Relaxed structures: In2GaP2As

In In2GaP2As, every Ga atom was replaced by B or Al. Each began in the structure of In2GaP2As, and the atoms and the lattice relaxed within its symmetry.

In2GaP2As (P3m1), relaxed in PBEsol+D3(BJ) (GPAW):
{"group": "P3m1", "cell": {"a": 4.065, "c": 10.015}, "sites": [["As", "1a", 0, 0, 0.247], ["Ga", "1b", "1/3", "2/3", 0.667], ["In", "1a", 0, 0, 0.9885], ["In", "1c", "2/3", "1/3", 0.3469], ["P", "1b", "1/3", "2/3", 0.9022], ["P", "1c", "2/3", "1/3", 0.5983]]}

In2BP2As (P3m1), unstable to distortion according to a learned potential, relaxed in PBEsol+D3(BJ) (GPAW):
{"group": "P3m1", "cell": {"a": 3.836, "c": 9.762}, "sites": [["As", "1a", 0, 0, 0.2408], ["B", "1b", "1/3", "2/3", 0.6751], ["In", "1a", 0, 0, 0.9797], ["In", "1c", "2/3", "1/3", 0.3632], ["P", "1b", "1/3", "2/3", 0.8726], ["P", "1c", "2/3", "1/3", 0.6186]]}

In2AlP2As (P3m1), relaxed in PBEsol+D3(BJ) (GPAW):
{"group": "P3m1", "cell": {"a": 4.064, "c": 9.983}, "sites": [["Al", "1b", "1/3", "2/3", 0.6661], ["As", "1a", 0, 0, 0.2472], ["In", "1a", 0, 0, 0.988], ["In", "1c", "2/3", "1/3", 0.3475], ["P", "1b", "1/3", "2/3", 0.9007], ["P", "1c", "2/3", "1/3", 0.6005]]}

In2AlP2As (P3m1), held on the lattice of In2GaP2As, relaxed in PBEsol+D3(BJ) (GPAW):
{"group": "P3m1", "cell": {"a": 4.066, "c": 10.01}, "sites": [["Al", "1b", "1/3", "2/3", 0.6663], ["As", "1a", 0, 0, 0.2471], ["In", "1a", 0, 0, 0.9882], ["In", "1c", "2/3", "1/3", 0.3475], ["P", "1b", "1/3", "2/3", 0.9006], ["P", "1c", "2/3", "1/3", 0.6003]]}
